Ag2GeSiS4 (Fmm2)

Ag2GeSiS4 was built from Ag2GeSiTe4 (Fmm2) by replacing Te by S.

Structure relaxed by r2SCAN in our DFT code. Relaxed separately: the hybrid HSE06 (VASP) and PBEsol (our DFT code).

Computing times, on virtual CPUs of a shared AMD EPYC server
Method | k-points | One run
r2SCAN (our DFT code) | 7×7×7 | 1.9 min on 1 CPU
PBEsol (our DFT code) | 7×7×7 | 55 s on 1 CPU
revTPSS (VASP) | 7×7×7 | not given
rMS-RPBEl (VASP) | 7×7×7 | not given
HSE06 (VASP) | 3×3×3 | not given
One run is the wall time to compute the 8-atom cell from scratch, at fixed geometry with those k-points, plus any analysis of its bands, orbitals and charges, which differs between methods. Semilocal runs correct the energies, forces and stresses of HSE06 (VASP) for a coarse k-mesh, and a single run's time leaves them out.

The formation energy's elemental references include the S8 molecule. The HSE06 k-mesh is coarse, which can put its gap about 0.05 eV off.

The crystal is orthorhombic (Fmm2). Its primitive cell in POSCAR format:
Ag2GeSiS4
1.0
0 4.3912 5.5642
3.5228 0 5.5642
3.5228 4.3912 0
Si Ge Ag S
1 1 2 4
Direct
0.2371 0.2371 0.7629
0.7736 0.7736 0.2264
0.503 0.503 0.997
0.003 0.003 0.497
0.5384 0.1324 0.8676
0.1324 0.5384 0.4616
0.3673 0.8718 0.6327
0.8718 0.3673 0.1282

Band gap (eV): r2SCAN gives 1.46, HSE06 gives 2.10, PBEsol gives 1.00
Formation energy (eV/atom): r2SCAN gives −0.401, HSE06 gives −0.371, PBEsol gives −0.342
Volume per atom (Å³): r2SCAN gives 21.52, HSE06 gives 21.74, PBEsol gives 20.73
Bulk modulus (GPa): PBEsol gives 55
Harmonic-mean electron mass (m_e): r2SCAN gives 0.413, HSE06 gives 0.398, PBEsol gives 0.383
Harmonic-mean hole mass (m_e): r2SCAN gives 0.68, HSE06 gives 0.67, PBEsol gives 0.65

In r2SCAN the gap is direct; the valence edge is mainly S p and Ag d. rMS-RPBEl in the program VASP disagrees on the formation energy, giving −0.217 eV/atom.

At 0 K, r2SCAN finds no imaginary vibration at the zone centre, though the machine-learned potential SevenNet-l3i5 finds a vibration that is very soft or unstable.